Relaxed structures: Sc2InGaN4

One point defect at a time was put into Sc2InGaN4: N vacancy (next to 1 Ga, 1 In and 4 Sc); Ga vacancy. The perfect cell has 32 atoms. Its lattice was held, and the atoms relaxed.

Sc2InGaN4 (Cmmm), relaxed in PBE (VASP):
{"group": "Cmmm", "cell": {"a": 6.373, "b": 9.173, "c": 3.165}, "sites": [["Ga", "2c", 0, 0.5, 0.5], ["In", "2d", 0, 0, 0.5], ["N", "4g", 0.226, 0.5, 0], ["N", "4j", 0, 0.2483, 0.5], ["Sc", "4e", 0.25, 0.25, 0]]}

A neutral N vacancy (next to 1 Ga, 1 In and 4 Sc) in Sc2InGaN4 (Cmmm), 32-atom cell, relaxed in PBE (VASP):
{"group": "Imm2", "cell": {"a": 6.373, "b": 12.662, "c": 9.173}, "sites": [["Ga", "2a", 0, 0, 0.5025], ["Ga", "2b", 0, 0.5, 0.5185], ["Ga", "4d", 0, 0.2525, 0.491], ["In", "2a", 0, 0, 0.9971], ["In", "2b", 0, 0.5, 0.0274], ["In", "4d", 0, 0.2502, 0.0014], ["N", "2a", 0, 0, 0.2501], ["N", "2a", 0, 0, 0.7438], ["N", "2b", 0, 0.5, 0.7516], ["N", "4d", 0, 0.2499, 0.7494], ["N", "4d", 0, 0.2521, 0.2499], ["N", "8e", 0.2262, 0.1276, 0.4985], ["N", "8e", 0.2267, 0.377, 0.495], ["Sc", "8e", 0.2394, 0.1317, 0.7468], ["Sc", "8e", 0.2497, 0.1225, 0.254]]}

A neutral Ga vacancy in Sc2InGaN4 (Cmmm), 32-atom cell, spin-polarized, relaxed in PBE (VASP):
{"group": "Immm", "cell": {"a": 6.373, "b": 9.173, "c": 12.662}, "sites": [["Ga", "2d", 0, 0.5, 0], ["Ga", "4j", 0, 0.5, 0.2548], ["In", "2a", 0, 0, 0], ["In", "2c", 0, 0, 0.5], ["In", "4i", 0, 0, 0.2568], ["N", "4g", 0, 0.2478, 0], ["N", "4h", 0, 0.2377, 0.5], ["N", "8l", 0, 0.2571, 0.2524], ["N", "8m", 0.2219, 0.5, 0.1249], ["N", "8m", 0.2483, 0, 0.1366], ["Sc", "16o", 0.2472, 0.2581, 0.3758]]}
